Computed properties of RbKHgO2 (Cmcm)

This crystal was modelled from K2HgO2 (I4/mmm) by replacing 50% of the K by Rb in an ordered pattern.

We optimised the atoms and lattice with plane-wave PBEsol in VASP, keeping the symmetry. We then ran the hybrid HSE06@PBE (GPAW) on the result. For comparison we relaxed it with the machine-learned potential MACE-MPA-0.

Computing times, on virtual CPUs of a shared server
Method | k-points | One run
PBEsol (VASP) | 5×5×5 | not given
mBJ (VASP) | 5×5×5 | not given
HSE06@PBE (GPAW) | 3×3×3 | 4.4 min on 6 CPUs
MACE-MPA-0 | n/a | under 1 s on 1 CPU
One run is the wall time to compute the 10-atom cell from scratch, at fixed geometry with those k-points, plus any analysis of its bands, orbitals and charges, which differs between methods.

The HSE06@PBE k-mesh misses a band edge, which was reached by a step of 0.20 eV along the PBEsol bands. Spin-orbit coupling is left out of the properties listed below, though the crystal holds Hg.

The crystal is orthorhombic (Cmcm). Its primitive cell in extended XYZ format, in Å:
10
Lattice="5.6888 0 0 0 0 5.661 -2.8444 -7.0417 0" pbc="T T T"
O 2.844 -1.899 2.83
O 0 -2.06 0
O 2.844 -5.142 0
O 0 -4.982 2.83
Rb 2.844 -4.645 2.83
Rb 2.844 -2.397 0
K 0 -4.689 0
K 0 -2.353 2.83
Hg 0 -0.078 0
Hg 0 -6.964 2.83

Band gap (eV): PBEsol gives 2.14, HSE06@PBE gives 3.66
Formation energy (eV/atom): PBEsol gives −1.092, MACE-MPA-0 gives −1.154
Volume per atom (Å³): PBEsol gives 22.68, MACE-MPA-0 gives 24.32
Bulk modulus (GPa): MACE-MPA-0 gives 30
Harmonic-mean electron mass (m_e): PBEsol gives 0.785
Harmonic-mean hole mass (m_e): PBEsol gives 2.52

In PBEsol the gap is direct in this ordered cell; the valence edge is mainly O p.

At 0 K, MACE-MPA-0 finds no imaginary vibration in a supercell of 80 atoms. Its PBEsol energy of mixing from K2HgO2 and Rb2HgO2 in the I4/mmm structure is +6 meV/atom.